Relaxed structures: WSTe

Biaxial strain was applied to a sheet of WSTe in its plane. Positive strain is tensile. Only the atoms relaxed in the strained cells.

A sheet of WSTe, -1% biaxial strain in its plane, relaxed in PBE (VASP):
3
Lattice="3.3333 0 0 -1.6667 2.8867 0 0 0 16.4145" pbc="T T F"
S 0 1.924 6.496
W 1.667 0.962 7.989
Te 0 1.924 9.915

A sheet of WSTe, -0.5% biaxial strain in its plane, relaxed in PBE (VASP):
3
Lattice="3.3501 0 0 -1.6751 2.9013 0 0 0 16.4145" pbc="T T F"
S 0 1.934 6.502
W 1.675 0.967 7.989
Te 0 1.934 9.908

A sheet of WSTe, +0.5% biaxial strain in its plane, relaxed in PBE (VASP):
3
Lattice="3.3838 0 0 -1.6919 2.9305 0 0 0 16.4145" pbc="T T F"
S 0 1.954 6.515
W 1.692 0.977 7.99
Te 0 1.954 9.895

A sheet of WSTe, +1% biaxial strain in its plane, relaxed in PBE (VASP):
3
Lattice="3.4006 0 0 -1.7003 2.945 0 0 0 16.4145" pbc="T T F"
S 0 1.963 6.522
W 1.7 0.982 7.99
Te 0 1.963 9.888
